Relaxed structures: In3TeSeS

One point defect at a time was put into In3TeSeS: S vacancy (site 1 of 2); Se vacancy (site 2 of 2). The perfect cell has 36 atoms. Its lattice was held, and the atoms relaxed.

In3TeSeS (P3m1), relaxed in r2SCAN+D3(BJ) (VASP):
{"group": "P3m1", "cell": {"a": 4.074, "c": 25.395}, "sites": [["In", "1a", 0, 0, 0.8861], ["In", "1a", 0, 0, 0.9957], ["In", "1b", "1/3", "2/3", 0.222], ["In", "1b", "1/3", "2/3", 0.3321], ["In", "1c", "2/3", "1/3", 0.5504], ["In", "1c", "2/3", "1/3", 0.6598], ["S", "1a", 0, 0, 0.1804], ["S", "1c", "2/3", "1/3", 0.8445], ["Se", "1a", 0, 0, 0.3805], ["Se", "1b", "1/3", "2/3", 0.5016], ["Te", "1b", "1/3", "2/3", 0.719], ["Te", "1c", "2/3", "1/3", 0.0548]]}

In3TeSeS (P3m1), relaxed in rev-vdW-DF2 (VASP):
{"group": "P3m1", "cell": {"a": 4.108, "c": 25.151}, "sites": [["In", "1a", 0, 0, 0.0033], ["In", "1a", 0, 0, 0.1148], ["In", "1b", "1/3", "2/3", 0.3389], ["In", "1b", "1/3", "2/3", 0.4501], ["In", "1c", "2/3", "1/3", 0.6674], ["In", "1c", "2/3", "1/3", 0.7794], ["S", "1a", 0, 0, 0.8222], ["S", "1b", "1/3", "2/3", 0.1577], ["Se", "1a", 0, 0, 0.6176], ["Se", "1c", "2/3", "1/3", 0.5004], ["Te", "1b", "1/3", "2/3", 0.9429], ["Te", "1c", "2/3", "1/3", 0.2784]]}

In3TeSeS (P3m1), relaxed in HSE06+D3 (VASP):
{"group": "P3m1", "cell": {"a": 4.074, "c": 25.905}, "sites": [["In", "1a", 0, 0, 0.0053], ["In", "1a", 0, 0, 0.1128], ["In", "1b", "1/3", "2/3", 0.6688], ["In", "1b", "1/3", "2/3", 0.7768], ["In", "1c", "2/3", "1/3", 0.3414], ["In", "1c", "2/3", "1/3", 0.4487], ["S", "1a", 0, 0, 0.8169], ["S", "1c", "2/3", "1/3", 0.153], ["Se", "1a", 0, 0, 0.6218], ["Se", "1b", "1/3", "2/3", 0.496], ["Te", "1b", "1/3", "2/3", 0.2839], ["Te", "1c", "2/3", "1/3", 0.9478]]}

A neutral S vacancy (site 1 of 2) in In3TeSeS (P3m1), 36-atom cell, relaxed in r2SCAN+D3(BJ) (VASP):
{"group": "P31m", "cell": {"a": 7.057, "c": 25.395}, "sites": [["In", "1a", 0, 0, 0.0016], ["In", "1a", 0, 0, 0.1111], ["In", "2b", "1/3", "2/3", 0], ["In", "2b", "1/3", "2/3", 0.11], ["In", "3c", 0, 0.2983, 0.7842], ["In", "3c", 0, 0.3205, 0.6726], ["In", "3c", 0, 0.667, 0.3401], ["In", "3c", 0, 0.6671, 0.4496], ["S", "2b", "1/3", "2/3", 0.8177], ["S", "3c", 0, 0.6656, 0.152], ["Se", "1a", 0, 0, 0.6179], ["Se", "2b", "1/3", "2/3", 0.6272], ["Se", "3c", 0, 0.3341, 0.4986], ["Te", "3c", 0, 0.3335, 0.2807], ["Te", "3c", 0, 0.6689, 0.9411]]}

A neutral S vacancy (site 1 of 2) in In3TeSeS (P3m1), 36-atom cell, relaxed in rev-vdW-DF2 (VASP):
{"group": "P31m", "cell": {"a": 7.115, "c": 25.151}, "sites": [["In", "1a", 0, 0, 0.001], ["In", "1a", 0, 0, 0.1124], ["In", "2b", "1/3", "2/3", 0.1108], ["In", "2b", "1/3", "2/3", 0.9988], ["In", "3c", 0, 0.2969, 0.7858], ["In", "3c", 0, 0.3208, 0.6719], ["In", "3c", 0, 0.6672, 0.3391], ["In", "3c", 0, 0.6673, 0.4506], ["S", "2b", "1/3", "2/3", 0.8199], ["S", "3c", 0, 0.6651, 0.1543], ["Se", "1a", 0, 0, 0.6156], ["Se", "2b", "1/3", "2/3", 0.625], ["Se", "3c", 0, 0.3344, 0.501], ["Te", "3c", 0, 0.3336, 0.2784], ["Te", "3c", 0, 0.6696, 0.9387]]}

A neutral Se vacancy (site 2 of 2) in In3TeSeS (P3m1), 36-atom cell, relaxed in r2SCAN+D3(BJ) (VASP):
{"group": "P31m", "cell": {"a": 7.057, "c": 25.395}, "sites": [["In", "1a", 0, 0, 0.666], ["In", "1a", 0, 0, 0.7759], ["In", "2b", "1/3", "2/3", 0.6637], ["In", "2b", "1/3", "2/3", 0.7742], ["In", "3c", 0, 0.282, 0.456], ["In", "3c", 0, 0.3084, 0.3449], ["In", "3c", 0, 0.6671, 0.004], ["In", "3c", 0, 0.6671, 0.1138], ["S", "3c", 0, 0.3344, 0.1554], ["S", "3c", 0, 0.6652, 0.8164], ["Se", "2b", "1/3", "2/3", 0.4954], ["Se", "3c", 0, 0.6697, 0.6159], ["Te", "1a", 0, 0, 0.2749], ["Te", "2b", "1/3", "2/3", 0.2913], ["Te", "3c", 0, 0.3336, 0.9447]]}

A neutral Se vacancy (site 2 of 2) in In3TeSeS (P3m1), 36-atom cell, relaxed in rev-vdW-DF2 (VASP):
{"group": "P31m", "cell": {"a": 7.115, "c": 25.151}, "sites": [["In", "1a", 0, 0, 0.6656], ["In", "1a", 0, 0, 0.7774], ["In", "2b", "1/3", "2/3", 0.6634], ["In", "2b", "1/3", "2/3", 0.7758], ["In", "3c", 0, 0.2816, 0.4566], ["In", "3c", 0, 0.3083, 0.3432], ["In", "3c", 0, 0.6672, 0.1149], ["In", "3c", 0, 0.6673, 0.0032], ["S", "3c", 0, 0.3347, 0.1579], ["S", "3c", 0, 0.6652, 0.8192], ["Se", "2b", "1/3", "2/3", 0.4972], ["Se", "3c", 0, 0.6696, 0.6141], ["Te", "1a", 0, 0, 0.2716], ["Te", "2b", "1/3", "2/3", 0.2883], ["Te", "3c", 0, 0.3337, 0.9426]]}

A neutral Se vacancy (site 2 of 2) in In3TeSeS (P3m1), 36-atom cell, relaxed in HSE06+D3 (VASP):
{"group": "P31m", "cell": {"a": 7.056, "c": 25.905}, "sites": [["In", "1a", 0, 0, 0.6663], ["In", "1a", 0, 0, 0.774], ["In", "2b", "1/3", "2/3", 0.6646], ["In", "2b", "1/3", "2/3", 0.7728], ["In", "3c", 0, 0.2838, 0.4551], ["In", "3c", 0, 0.3074, 0.346], ["In", "3c", 0, 0.6669, 0.1126], ["In", "3c", 0, 0.6669, 0.0049], ["S", "3c", 0, 0.3339, 0.1528], ["S", "3c", 0, 0.6657, 0.8134], ["Se", "2b", "1/3", "2/3", 0.4938], ["Se", "3c", 0, 0.6691, 0.6179], ["Te", "1a", 0, 0, 0.2776], ["Te", "2b", "1/3", "2/3", 0.2943], ["Te", "3c", 0, 0.3335, 0.9472]]}
